Triclinic Ba2Cu2Cd2Te5 from first principles

This crystal was built from Ba2Cu2Cd2S5 (C2/m) by replacing S by Te, then rearranging the Cu and Cd atoms into a pattern of space group P1.

The geometry is from PBEsol (our DFT code, 420 eV cutoff). Single-point runs followed with the hybrid HSE06 (VASP).

Computing times, on virtual CPUs of a shared AMD EPYC server
Method | k-points | One run
PBEsol (our DFT code) | 3×3×3 | 2.4 min on 2 CPUs
r2SCAN (VASP) | 3×3×3 | not given
HISS (our DFT code) | 2×2×1 | 87 s on 2 CPUs
HSE06 (VASP) | 2×2×1 | not given
One run is the wall time to compute the 22-atom cell from scratch, at fixed geometry with those k-points, plus any analysis of its bands, orbitals and charges, which differs between methods.

Spin-orbit coupling is left out of the properties listed below, though the crystal holds Te.

Band gap (eV): PBEsol gives 0.66, HSE06 gives 1.47
Formation energy (eV/atom): PBEsol gives −0.735
Volume per atom (Å³): PBEsol gives 30.34
Bulk modulus (GPa): PBEsol gives 33

In PBEsol the gap is indirect; the valence edge is mainly Te p and Cu d. The machine-learned potential SevenNet-l3i5 disagrees on the volume per atom, giving 32.62 Å³.

At 0 K, PBEsol finds no imaginary vibration at the zone centre. In PBEsol another ordering, of space group P-1, lies 22 meV/atom lower.

The crystal is triclinic (P1). Its primitive cell in POSCAR format:
Ba2Cu2Cd2Te5
1.0
-7.2888 2.2729 0.0513
0.0062 9.1136 -0.0016
-3.5638 -2.2797 -10.0192
Te Cu Cd Ba
10 4 4 4
Direct
0.0109 0.0036 0.9965
0.9873 0.4979 0.0039
0.1773 0.869 0.5836
0.1723 0.3332 0.5691
0.8344 0.1314 0.4325
0.818 0.6673 0.4158
0.5195 0.0503 0.7941
0.494 0.5967 0.8121
0.4836 0.9162 0.2035
0.5039 0.4375 0.1907
0.8116 0.9311 0.576
0.2054 0.0482 0.4259
0.679 0.6416 0.2202
0.3159 0.8699 0.7777
0.76 0.4555 0.5565
0.2163 0.5647 0.441
0.6706 0.1347 0.2255
0.3319 0.3553 0.7804
0.1361 0.7622 0.1816
0.1461 0.2596 0.189
0.8485 0.236 0.812
0.8774 0.7383 0.8126